Relaxed structures: Mg2Ge

In Mg2Ge, one Mg atom in 16 was replaced by Ca or Au. All runs used one cell of 24 atoms, in which the atoms and the lattice relaxed.

Mg2Ge (Fm-3m), relaxed in AM05 (VASP):
{"group": "Fm-3m", "cell": {"a": 6.363}, "sites": [["Ge", "4a", 0, 0, 0], ["Mg", "8c", 0.25, 0.25, 0.25]]}

Mg2Ge (Fm-3m), relaxed in r2SCAN+D3(BJ)-ATM (our DFT code):
{"group": "Fm-3m", "cell": {"a": 6.336}, "sites": [["Ge", "4a", 0, 0, 0], ["Mg", "8c", 0.25, 0.25, 0.25]]}

Mg2Ge (Fm-3m), relaxed in PBEsol0 (our DFT code):
{"group": "Fm-3m", "cell": {"a": 6.338}, "sites": [["Ge", "4a", 0, 0, 0], ["Mg", "8c", 0.25, 0.25, 0.25]]}

Ca substituting for Mg in Mg2Ge (Fm-3m), 1 in 16, relaxed in r2SCAN (our DFT code):
{"group": "F-43m", "cell": {"a": 12.844}, "sites": [["Ca", "4a", 0, 0, 0], ["Ge", "16e", 0.1252, 0.1252, 0.6252], ["Ge", "16e", 0.1278, 0.1278, 0.1278], ["Mg", "4b", 0, 0, 0.5], ["Mg", "4c", 0.25, 0.25, 0.25], ["Mg", "4d", 0.25, 0.25, 0.75], ["Mg", "24f", 0, 0, 0.2533], ["Mg", "24g", 0.0012, 0.25, 0.25]]}

Ca substituting for Mg in Mg2Ge (Fm-3m), 1 in 16, relaxed in PBEsol (our DFT code):
{"group": "F-43m", "cell": {"a": 12.825}, "sites": [["Ca", "4a", 0, 0, 0], ["Ge", "16e", 0.1251, 0.1251, 0.6251], ["Ge", "16e", 0.1273, 0.1273, 0.1273], ["Mg", "4b", 0, 0, 0.5], ["Mg", "4c", 0.25, 0.25, 0.25], ["Mg", "4d", 0.25, 0.25, 0.75], ["Mg", "24f", 0, 0, 0.253], ["Mg", "24g", 0.0008, 0.25, 0.25]]}

Ca substituting for Mg in Mg2Ge (Fm-3m), 1 in 16, relaxed in AM05 (VASP):
{"group": "F-43m", "cell": {"a": 12.832}, "sites": [["Ca", "4a", 0, 0, 0], ["Ge", "16e", 0.1251, 0.1251, 0.6251], ["Ge", "16e", 0.1274, 0.1274, 0.1274], ["Mg", "4b", 0, 0, 0.5], ["Mg", "4c", 0.25, 0.25, 0.25], ["Mg", "4d", 0.25, 0.25, 0.75], ["Mg", "24f", 0, 0, 0.2531], ["Mg", "24g", 0.0009, 0.25, 0.25]]}

Ca substituting for Mg in Mg2Ge (Fm-3m), 1 in 16, relaxed in r2SCAN+D3(BJ)-ATM (our DFT code):
{"group": "F-43m", "cell": {"a": 12.783}, "sites": [["Ca", "4a", 0, 0, 0], ["Ge", "16e", 0.1252, 0.1252, 0.6252], ["Ge", "16e", 0.1278, 0.1278, 0.1278], ["Mg", "4b", 0, 0, 0.5], ["Mg", "4c", 0.25, 0.25, 0.25], ["Mg", "4d", 0.25, 0.25, 0.75], ["Mg", "24f", 0, 0, 0.2532], ["Mg", "24g", 0.0011, 0.25, 0.25]]}

Ca substituting for Mg in Mg2Ge (Fm-3m), 1 in 16, relaxed in PBEsol0 (our DFT code):
{"group": "F-43m", "cell": {"a": 12.786}, "sites": [["Ca", "4a", 0, 0, 0], ["Ge", "16e", 0.1252, 0.1252, 0.6252], ["Ge", "16e", 0.1277, 0.1277, 0.1277], ["Mg", "4b", 0, 0, 0.5], ["Mg", "4c", 0.25, 0.25, 0.25], ["Mg", "4d", 0.25, 0.25, 0.75], ["Mg", "24f", 0, 0, 0.253], ["Mg", "24g", 0.001, 0.25, 0.25]]}

Ca substituting for Mg in Mg2Ge (Fm-3m), 1 in 16, relaxed in HSE06 (our DFT code):
{"group": "F-43m", "cell": {"a": 12.876}, "sites": [["Ca", "4a", 0, 0, 0], ["Ge", "16e", 0.1252, 0.1252, 0.6252], ["Ge", "16e", 0.1278, 0.1278, 0.1278], ["Mg", "4b", 0, 0, 0.5], ["Mg", "4c", 0.25, 0.25, 0.25], ["Mg", "4d", 0.25, 0.25, 0.75], ["Mg", "24f", 0, 0, 0.2532], ["Mg", "24g", 0.0011, 0.25, 0.25]]}

Au substituting for Mg in Mg2Ge (Fm-3m), 1 in 16, spin-polarized, relaxed in r2SCAN (our DFT code):
{"group": "F-43m", "cell": {"a": 12.695}, "sites": [["Au", "4a", 0, 0, 0], ["Ge", "16e", 0.1246, 0.1246, 0.6246], ["Ge", "16e", 0.1263, 0.1263, 0.1263], ["Mg", "4b", 0, 0, 0.5], ["Mg", "4c", 0.25, 0.25, 0.25], ["Mg", "4d", 0.25, 0.25, 0.75], ["Mg", "24f", 0, 0, 0.2428], ["Mg", "24g", 0.0005, 0.25, 0.75]]}

Au substituting for Mg in Mg2Ge (Fm-3m), 1 in 16, spin-polarized, relaxed in PBEsol (our DFT code):
{"group": "F-43m", "cell": {"a": 12.679}, "sites": [["Au", "4a", 0, 0, 0], ["Ge", "16e", 0.1245, 0.1245, 0.6245], ["Ge", "16e", 0.1258, 0.1258, 0.1258], ["Mg", "4b", 0, 0, 0.5], ["Mg", "4c", 0.25, 0.25, 0.25], ["Mg", "4d", 0.25, 0.25, 0.75], ["Mg", "24f", 0, 0, 0.2431], ["Mg", "24g", 0.0003, 0.25, 0.75]]}

Au substituting for Mg in Mg2Ge (Fm-3m), 1 in 16, spin-polarized, relaxed in AM05 (VASP):
{"group": "F-43m", "cell": {"a": 12.682}, "sites": [["Au", "4a", 0, 0, 0], ["Ge", "16e", 0.1245, 0.1245, 0.6245], ["Ge", "16e", 0.1257, 0.1257, 0.1257], ["Mg", "4b", 0, 0, 0.5], ["Mg", "4c", 0.25, 0.25, 0.25], ["Mg", "4d", 0.25, 0.25, 0.75], ["Mg", "24f", 0, 0, 0.2431], ["Mg", "24g", 0.0002, 0.25, 0.75]]}

Au substituting for Mg in Mg2Ge (Fm-3m), 1 in 16, spin-polarized, relaxed in r2SCAN+D3(BJ)-ATM (our DFT code):
{"group": "F-43m", "cell": {"a": 12.636}, "sites": [["Au", "4a", 0, 0, 0], ["Ge", "16e", 0.1246, 0.1246, 0.6246], ["Ge", "16e", 0.1264, 0.1264, 0.1264], ["Mg", "4b", 0, 0, 0.5], ["Mg", "4c", 0.25, 0.25, 0.25], ["Mg", "4d", 0.25, 0.25, 0.75], ["Mg", "24f", 0, 0, 0.2429], ["Mg", "24g", 0.0005, 0.25, 0.75]]}
